Computed properties of Mg3ZnSi2O8 (R-3m)

The starting structure is that of Mg2SiO4 (Fd-3m), with 1/4 of the Mg replaced by Zn in one ordered arrangement.

How was it computed?
Structure relaxed by PBEsol in the program GPAW. Also run on that structure: the hybrid HSE06 (VASP). Relaxed separately: the machine-learned potential MACE-MPA-0.

Computing times, on virtual CPUs of a shared server
Method | k-points | One run
PBEsol (GPAW) | 5×5×5 | 3.4 min on 2 CPUs
mBJ (VASP) | 5×5×5 | not given
HSE06 (VASP) | 3×3×3 | not given
MACE-MPA-0 | n/a | under 1 s on 1 CPU
One run is the wall time to compute the 14-atom cell from scratch, at fixed geometry with those k-points, plus any analysis of its bands, orbitals and charges, which differs between methods.

Where are the atoms?
The crystal is trigonal (R-3m). Its primitive cell in POSCAR format:
Mg3ZnSi2O8
1.0
2.8804 1.663 4.6489
-2.8804 1.663 4.6489
0 -3.326 4.6489
O Mg Si Zn
8 3 2 1
Direct
0.2426 0.7681 0.2426
0.2456 0.2456 0.2456
0.2426 0.2426 0.7681
0.7681 0.2426 0.2426
0.7574 0.2319 0.7574
0.7544 0.7544 0.7544
0.7574 0.7574 0.2319
0.2319 0.7574 0.7574
0.5 0 0.5
0.5 0.5 0
0 0.5 0.5
0.8745 0.8745 0.8745
0.1255 0.1255 0.1255
0.5 0.5 0.5

What does the calculation predict?
Property | Method and value
Band gap (eV) | PBEsol gives 3.61, HSE06 gives 5.61
Formation energy (eV/atom) | PBEsol gives −2.600, MACE-MPA-0 gives −2.692
Volume per atom (Å³) | PBEsol gives 9.54, MACE-MPA-0 gives 9.86
Bulk modulus (GPa) | MACE-MPA-0 gives 165
Harmonic-mean electron mass (m_e) | PBEsol gives 0.354

In PBEsol the gap is direct; the valence edge is mainly O p; the conduction edge is mainly O s and Zn s.

What is known of its stability?
At 0 K, MACE-MPA-0 finds no imaginary vibration at the zone centre.